Monoclinic HfZrSnSe6 from first principles

The starting structure is that of ZrSe2 (P-3m1), with 1/3 of the Zr replaced by Sn and 1/3 of the Zr replaced by Hf in one ordered arrangement.

GPAW relaxed the cell in PBE+D3(BJ), with GPAW's PBE PAW data sets, plane waves to 550 eV, Gaussian smearing of 0.1 eV, D3(BJ) dispersion. That geometry also served for LDA (VASP).

Computing times, on virtual CPUs of a shared server
Method | k-points | One run
PBE+D3(BJ) (GPAW) | 8×8×4 | 3 min on 8 CPUs
LDA (VASP) | 8×8×4 | not given
One run is the wall time to compute the 9-atom cell from scratch, at fixed geometry with those k-points, plus any analysis of its bands, orbitals and charges, which differs between methods.

The density of states is a broadened average over interpolated bands, and can be 20% or more from the value at the Fermi level itself.

Property | Method and value
Band gap (eV) | PBE+D3(BJ) gives 0.05, LDA gives 0.00
Formation energy (eV/atom) | PBE+D3(BJ) gives −0.984
Volume per atom (Å³) | PBE+D3(BJ) gives 25.01
Density of states at E_F (states/eV per atom) | LDA gives 0.14

{"space_group": "Cm (No. 8)", "abc_angstrom": [13.891, 3.757, 8.895], "angles": [90, 104.12, 90], "sites": [["Se", "2a", 0.7977, 0, 0.8659], ["Se", "2a", 0.2034, 0, 0.1375], ["Se", "2a", 0.475, 0, 0.2034], ["Se", "2a", 0.8657, 0, 0.4743], ["Se", "2a", 0.1321, 0, 0.5234], ["Se", "2a", 0.5262, 0, 0.7953], ["Zr", "2a", 0.323, 0, 0.668], ["Sn", "2a", 0.0015, 0, 0.9994], ["Hf", "2a", 0.6754, 0, 0.3329]]}